Relaxed structures: HfSn2S2Se4

In HfSn2S2Se4, every Sn atom was replaced by Ti, V or W. Each began in the structure of HfSn2S2Se4, and the atoms and the lattice relaxed within its symmetry.

HfSn2S2Se4 (P3m1), relaxed in r2SCAN+rVV10:
{"group": "P3m1", "cell": {"a": 3.752, "c": 18.422}, "sites": [["Hf", "1a", 0, 0, 0.0095], ["S", "1b", "1/3", "2/3", 0.0831], ["S", "1c", "2/3", "1/3", 0.2459], ["Se", "1b", "1/3", "2/3", 0.4106], ["Se", "1b", "1/3", "2/3", 0.7545], ["Se", "1c", "2/3", "1/3", 0.5809], ["Se", "1c", "2/3", "1/3", 0.9235], ["Sn", "1a", 0, 0, 0.3242], ["Sn", "1a", 0, 0, 0.6678]]}

HfSn2S2Se4 (P3m1), relaxed in rVV10:
{"group": "P3m1", "cell": {"a": 3.825, "c": 18.199}, "sites": [["Hf", "1a", 0, 0, 0.0104], ["S", "1b", "1/3", "2/3", 0.0845], ["S", "1c", "2/3", "1/3", 0.2437], ["Se", "1b", "1/3", "2/3", 0.4145], ["Se", "1b", "1/3", "2/3", 0.7569], ["Se", "1c", "2/3", "1/3", 0.5764], ["Se", "1c", "2/3", "1/3", 0.9221], ["Sn", "1a", 0, 0, 0.3246], ["Sn", "1a", 0, 0, 0.6669]]}

HfTi2S2Se4 (P3m1), relaxed in r2SCAN+rVV10:
{"group": "P3m1", "cell": {"a": 3.578, "c": 18.042}, "sites": [["Hf", "1a", 0, 0, 0.0096], ["S", "1b", "1/3", "2/3", 0.0893], ["S", "1c", "2/3", "1/3", 0.2541], ["Se", "1b", "1/3", "2/3", 0.4114], ["Se", "1b", "1/3", "2/3", 0.7477], ["Se", "1c", "2/3", "1/3", 0.5804], ["Se", "1c", "2/3", "1/3", 0.9181], ["Ti", "1a", 0, 0, 0.3254], ["Ti", "1a", 0, 0, 0.664]]}

HfTi2S2Se4 (P3m1), relaxed in rVV10:
{"group": "P3m1", "cell": {"a": 3.616, "c": 17.996}, "sites": [["Hf", "1a", 0, 0, 0.0104], ["S", "1b", "1/3", "2/3", 0.0911], ["S", "1c", "2/3", "1/3", 0.2529], ["Se", "1b", "1/3", "2/3", 0.4129], ["Se", "1b", "1/3", "2/3", 0.7492], ["Se", "1c", "2/3", "1/3", 0.5785], ["Se", "1c", "2/3", "1/3", 0.9167], ["Ti", "1a", 0, 0, 0.3245], ["Ti", "1a", 0, 0, 0.6638]]}

HfV2S2Se4 (P3m1), spin-polarized, relaxed in rVV10:
{"group": "P3m1", "cell": {"a": 3.546, "c": 17.869}, "sites": [["Hf", "1a", 0, 0, 0.0111], ["S", "1b", "1/3", "2/3", 0.0941], ["S", "1c", "2/3", "1/3", 0.2548], ["Se", "1b", "1/3", "2/3", 0.4135], ["Se", "1b", "1/3", "2/3", 0.7469], ["Se", "1c", "2/3", "1/3", 0.5775], ["Se", "1c", "2/3", "1/3", 0.915], ["V", "1a", 0, 0, 0.3253], ["V", "1a", 0, 0, 0.662]]}

HfW2S2Se4 (P3m1), unstable to distortion according to a learned potential, relaxed in r2SCAN+rVV10:
{"group": "P3m1", "cell": {"a": 3.458, "c": 18.363}, "sites": [["Hf", "1a", 0, 0, 0.0102], ["S", "1b", "1/3", "2/3", 0.0915], ["S", "1c", "2/3", "1/3", 0.2479], ["Se", "1b", "1/3", "2/3", 0.412], ["Se", "1b", "1/3", "2/3", 0.7528], ["Se", "1c", "2/3", "1/3", 0.5785], ["Se", "1c", "2/3", "1/3", 0.9176], ["W", "1a", 0, 0, 0.3238], ["W", "1a", 0, 0, 0.6656]]}

HfW2S2Se4 (P3m1), unstable to distortion according to a learned potential, relaxed in rVV10:
{"group": "P3m1", "cell": {"a": 3.507, "c": 18.389}, "sites": [["Hf", "1a", 0, 0, 0.0108], ["S", "1b", "1/3", "2/3", 0.0927], ["S", "1c", "2/3", "1/3", 0.2467], ["Se", "1b", "1/3", "2/3", 0.4133], ["Se", "1b", "1/3", "2/3", 0.7545], ["Se", "1c", "2/3", "1/3", 0.5767], ["Se", "1c", "2/3", "1/3", 0.9165], ["W", "1a", 0, 0, 0.3233], ["W", "1a", 0, 0, 0.6656]]}

HfTi2S2Se4 (P3m1), held on the lattice of HfSn2S2Se4, relaxed in r2SCAN+rVV10:
{"group": "P3m1", "cell": {"a": 3.752, "c": 18.418}, "sites": [["Hf", "1a", 0, 0, 0.009], ["S", "1b", "1/3", "2/3", 0.083], ["S", "1c", "2/3", "1/3", 0.2614], ["Se", "1b", "1/3", "2/3", 0.408], ["Se", "1b", "1/3", "2/3", 0.7413], ["Se", "1c", "2/3", "1/3", 0.5847], ["Se", "1c", "2/3", "1/3", 0.9228], ["Ti", "1a", 0, 0, 0.3267], ["Ti", "1a", 0, 0, 0.663]]}

HfTi2S2Se4 (P3m1), held on the lattice of HfSn2S2Se4, relaxed in rVV10:
{"group": "P3m1", "cell": {"a": 3.826, "c": 18.184}, "sites": [["Hf", "1a", 0, 0, 0.0094], ["S", "1b", "1/3", "2/3", 0.084], ["S", "1c", "2/3", "1/3", 0.2615], ["Se", "1b", "1/3", "2/3", 0.4105], ["Se", "1b", "1/3", "2/3", 0.7425], ["Se", "1c", "2/3", "1/3", 0.5824], ["Se", "1c", "2/3", "1/3", 0.9208], ["Ti", "1a", 0, 0, 0.3264], ["Ti", "1a", 0, 0, 0.6624]]}
